Relaxed structures: Cd3SSeTe

Biaxial strain was applied to Cd3SSeTe in the (0001) plane. Positive strain is tensile. Indices refer to the conventional cell of the ordered crystal (P3m1). The atoms and the rest of the lattice relaxed, so that the only stress is the imposed one.

Cd3SSeTe (P3m1), -1.5% biaxial strain in the (0001) plane, relaxed in r2SCAN (VASP):
{"group": "P3m1", "cell": {"a": 4.31, "c": 10.883}, "sites": [["Cd", "1a", 0, 0, 0.6415], ["Cd", "1b", "1/3", "2/3", 0.0113], ["Cd", "1c", "2/3", "1/3", 0.3403], ["S", "1a", 0, 0, 0.4087], ["Se", "1c", "2/3", "1/3", 0.0961], ["Te", "1b", "1/3", "2/3", 0.7522]]}

Cd3SSeTe (P3m1), -1.5% biaxial strain in the (0001) plane, relaxed in PBEsol (VASP):
{"group": "P3m1", "cell": {"a": 4.27, "c": 10.801}, "sites": [["Cd", "1a", 0, 0, 0.6408], ["Cd", "1b", "1/3", "2/3", 0.0113], ["Cd", "1c", "2/3", "1/3", 0.3406], ["S", "1a", 0, 0, 0.4086], ["Se", "1c", "2/3", "1/3", 0.0962], ["Te", "1b", "1/3", "2/3", 0.7525]]}

Cd3SSeTe (P3m1), -1.5% biaxial strain in the (0001) plane, relaxed in LDA (GPAW):
{"group": "P3m1", "cell": {"a": 4.207, "c": 10.64}, "sites": [["Cd", "1a", 0, 0, 0.6411], ["Cd", "1b", "1/3", "2/3", 0.0108], ["Cd", "1c", "2/3", "1/3", 0.3407], ["S", "1a", 0, 0, 0.4088], ["Se", "1c", "2/3", "1/3", 0.0961], ["Te", "1b", "1/3", "2/3", 0.7525]]}

Cd3SSeTe (P3m1), +1.5% biaxial strain in the (0001) plane, relaxed in r2SCAN (VASP):
{"group": "P3m1", "cell": {"a": 4.441, "c": 10.607}, "sites": [["Cd", "1a", 0, 0, 0.6452], ["Cd", "1b", "1/3", "2/3", 0.0155], ["Cd", "1c", "2/3", "1/3", 0.3436], ["S", "1a", 0, 0, 0.4052], ["Se", "1c", "2/3", "1/3", 0.0923], ["Te", "1b", "1/3", "2/3", 0.7483]]}

Cd3SSeTe (P3m1), +1.5% biaxial strain in the (0001) plane, relaxed in PBEsol (VASP):
{"group": "P3m1", "cell": {"a": 4.4, "c": 10.518}, "sites": [["Cd", "1a", 0, 0, 0.6449], ["Cd", "1b", "1/3", "2/3", 0.0153], ["Cd", "1c", "2/3", "1/3", 0.3439], ["S", "1a", 0, 0, 0.4051], ["Se", "1c", "2/3", "1/3", 0.0923], ["Te", "1b", "1/3", "2/3", 0.7485]]}

Cd3SSeTe (P3m1), +1.5% biaxial strain in the (0001) plane, relaxed in LDA (GPAW):
{"group": "P3m1", "cell": {"a": 4.335, "c": 10.361}, "sites": [["Cd", "1a", 0, 0, 0.6451], ["Cd", "1b", "1/3", "2/3", 0.0151], ["Cd", "1c", "2/3", "1/3", 0.3441], ["S", "1a", 0, 0, 0.405], ["Se", "1c", "2/3", "1/3", 0.0922], ["Te", "1b", "1/3", "2/3", 0.7485]]}

Cd3SSeTe (P3m1), +3% biaxial strain in the (0001) plane, relaxed in r2SCAN (VASP):
{"group": "P3m1", "cell": {"a": 4.507, "c": 10.477}, "sites": [["Cd", "1a", 0, 0, 0.647], ["Cd", "1b", "1/3", "2/3", 0.0174], ["Cd", "1c", "2/3", "1/3", 0.3448], ["S", "1a", 0, 0, 0.4037], ["Se", "1c", "2/3", "1/3", 0.0905], ["Te", "1b", "1/3", "2/3", 0.7465]]}

Cd3SSeTe (P3m1), +3% biaxial strain in the (0001) plane, relaxed in PBEsol (VASP):
{"group": "P3m1", "cell": {"a": 4.466, "c": 10.383}, "sites": [["Cd", "1a", 0, 0, 0.6469], ["Cd", "1b", "1/3", "2/3", 0.0172], ["Cd", "1c", "2/3", "1/3", 0.3452], ["S", "1a", 0, 0, 0.4036], ["Se", "1c", "2/3", "1/3", 0.0904], ["Te", "1b", "1/3", "2/3", 0.7466]]}

Cd3SSeTe (P3m1), +3% biaxial strain in the (0001) plane, relaxed in LDA (GPAW):
{"group": "P3m1", "cell": {"a": 4.399, "c": 10.224}, "sites": [["Cd", "1a", 0, 0, 0.6473], ["Cd", "1b", "1/3", "2/3", 0.017], ["Cd", "1c", "2/3", "1/3", 0.3456], ["S", "1a", 0, 0, 0.4034], ["Se", "1c", "2/3", "1/3", 0.0903], ["Te", "1b", "1/3", "2/3", 0.7465]]}

Cd3SSeTe (P3m1), +3% biaxial strain in the (0001) plane, other dimensions held, relaxed in r2SCAN (VASP):
{"group": "P3m1", "cell": {"a": 4.507, "c": 10.743}, "sites": [["Cd", "1a", 0, 0, 0.6459], ["Cd", "1b", "1/3", "2/3", 0.015], ["Cd", "1c", "2/3", "1/3", 0.3427], ["S", "1a", 0, 0, 0.4065], ["Se", "1c", "2/3", "1/3", 0.0922], ["Te", "1b", "1/3", "2/3", 0.7477]]}

Cd3SSeTe (P3m1), +3% biaxial strain in the (0001) plane, other dimensions held, relaxed in PBEsol (VASP):
{"group": "P3m1", "cell": {"a": 4.466, "c": 10.661}, "sites": [["Cd", "1a", 0, 0, 0.6455], ["Cd", "1b", "1/3", "2/3", 0.0149], ["Cd", "1c", "2/3", "1/3", 0.343], ["S", "1a", 0, 0, 0.4065], ["Se", "1c", "2/3", "1/3", 0.0922], ["Te", "1b", "1/3", "2/3", 0.7479]]}

Cd3SSeTe (P3m1), +3% biaxial strain in the (0001) plane, other dimensions held, relaxed in LDA (GPAW):
{"group": "P3m1", "cell": {"a": 4.399, "c": 10.5}, "sites": [["Cd", "1a", 0, 0, 0.6458], ["Cd", "1b", "1/3", "2/3", 0.0147], ["Cd", "1c", "2/3", "1/3", 0.3432], ["S", "1a", 0, 0, 0.4064], ["Se", "1c", "2/3", "1/3", 0.092], ["Te", "1b", "1/3", "2/3", 0.7479]]}
